Monoclinic In6P3SbAs2 from first principles

This crystal was derived from Ga2PSb (C2/m; itself made from GaSb by substitution) by replacing Ga by In, then replacing 66.7% of the Sb by As in an ordered pattern.

Method
The geometry is from PBEsol (our DFT code, 420 eV cutoff) under symmetry constraints. Values from the hybrid HSE06 (our DFT code) and the hybrid HISS+SOC (our DFT code) follow a separate relaxation.

Computing times, on virtual CPUs of a shared Intel Xeon server
Method | k-points | One run
PBEsol (our DFT code) | 6×6×5 | 2.4 min on 1 CPU
r2SCAN (our DFT code) | 6×6×5 | 2.5 min on 1 CPU
HSE06 (our DFT code) | 6×6×5 | 2.8 min on 8 CPUs
HISS+SOC (our DFT code) | 6×6×5 | 13 min on 16 CPUs
One run is the wall time to compute the 12-atom cell from scratch, at fixed geometry with those k-points, plus any analysis of its bands, orbitals and charges, which differs between methods.

A machine-learned potential finds that this structure, once disturbed, distorts and gains at least 14 meV per atom. The formation energy's elemental references include orthorhombic P. HSE06 tends to make a metal's bands too wide and its moments too large, so a GGA is often nearer to measurement. HISS+SOC tends to make a metal's bands too wide and its moments too large, so a GGA is often nearer to measurement. HISS is a doubly range-separated hybrid on PBE, with exact exchange only at middle range. The density of states is a broadened average over interpolated bands, and can be 20% or more from the value at the Fermi level itself.

Structure
The crystal is monoclinic, C2/m (No. 12), with a = 6.793 Å, b = 11.792 Å, c = 7.040 Å, β = 108.8°. Its sites are P 4g (0, 0.3354, 0), 2a (0, 0, 0); In 8j (0.236, 0.1733, 0.230), 4i (0.759, 0, 0.232); As 4h (0, 0.1663, 1/2); Sb 2d (0, 1/2, 1/2).

Stability
At 0 K, PBEsol finds no imaginary vibration at the zone centre, though the machine-learned potential PET-OMat-S finds it unstable, with imaginary vibration in a supercell of 48 atoms (down to 29i cm⁻¹).

Properties
Property | PBEsol | HSE06 | HISS+SOC
Formation energy (eV/atom) | −0.025 | −0.023 | n/a
Volume per atom (Å³) | 22.24 | 22.58 | 22.24
Bulk modulus (GPa) | 73 | n/a | n/a
Density of states within 0.4 eV of E_F (states/eV per atom) | 0.45 | 0.38 | 0.35
Shear modulus (GPa) | 31 | n/a | n/a
Debye temperature from elasticity (K) | 256 | n/a | n/a

It has no band gap in PBEsol. It has none in HSE06 or HISS+SOC either. GAM in the program VASP disagrees on the formation energy, giving 0.317 eV/atom.